Crystal record: Li12Mn4SO11 (Amm2)

This crystal was modelled from Li3AuO3 (P42/mnm) by replacing 8.33% of the O by S in an ordered pattern, then replacing Au by Mn.

Structure relaxed by PBEsol in a DFT program. Also run on that structure: the hybrid HSE06. Relaxed separately: the machine-learned potential MACE-MPA-0.

Computing times, on virtual CPUs of a shared Intel Xeon (Granite Rapids) server
Method | k-points | One run
PBEsol | 4×4×9 | 2.1 min on 8 CPUs
r2SCAN | 4×4×9 | 4.5 min on 4 CPUs
HSE06 | 2×2×5 | 4.3 min on 8 CPUs
MACE-MPA-0 | n/a | 1.2 s on 1 CPU
One run is the wall time to compute the 28-atom cell from scratch, at fixed geometry with those k-points, plus any analysis of its bands, orbitals and charges, which differs between methods.

The formation energy's elemental references include antiferromagnetic fcc Mn and the S8 molecule. Bulk Li12Mn4SO11 was computed with parallel spins. At its relaxed geometry under PBEsol, the lower of two antiparallel starts ends about 25 meV per magnetic atom lower, so the moment, gap and stability given are not the ground state's.

data_Li12Mn4SO11
_symmetry_space_group_name_H-M 'Amm2'
_symmetry_Int_Tables_number 38
_cell_length_a 3.572
_cell_length_b 12.762
_cell_length_c 12.875
_cell_angle_alpha 90
_cell_angle_beta 90
_cell_angle_gamma 90
loop_
_atom_site_label
_atom_site_fract_x
_atom_site_fract_y
_atom_site_fract_z
Li1 0 0.2347 0.3632
Li2 0.5 0.1495 0.2385
Li3 0.5 0.3761 0.2713
Li4 0 0.2839 0.1177
Li5 0 0 0.2068
Li6 0.5 0.1666 0.4908
Li7 0 0 0.829
S1 0.5 0 0.1093
O1 0.5 0 0.8947
O2 0 0.4 0.0073
O3 0 0.1058 0.2987
O4 0.5 0.2786 0.3837
O5 0.5 0.2231 0.0933
O6 0 0.3957 0.2183
Mn1 0 0 0.6197
Mn2 0.5 0.3758 0.4895
Mn3 0 0 0.3962

Property | Method and value
Band gap (eV) | PBEsol gives 0.00, HSE06 gives 1.53
Formation energy (eV/atom) | PBEsol gives −1.752
Spin moment per atom (μB) | PBEsol gives 0.56, HSE06 gives 0.57
Volume per atom (Å³) | PBEsol gives 10.48, MACE-MPA-0 gives 11.22

It has no band gap in PBEsol.

At 0 K, MACE-MPA-0 finds it unstable against strain.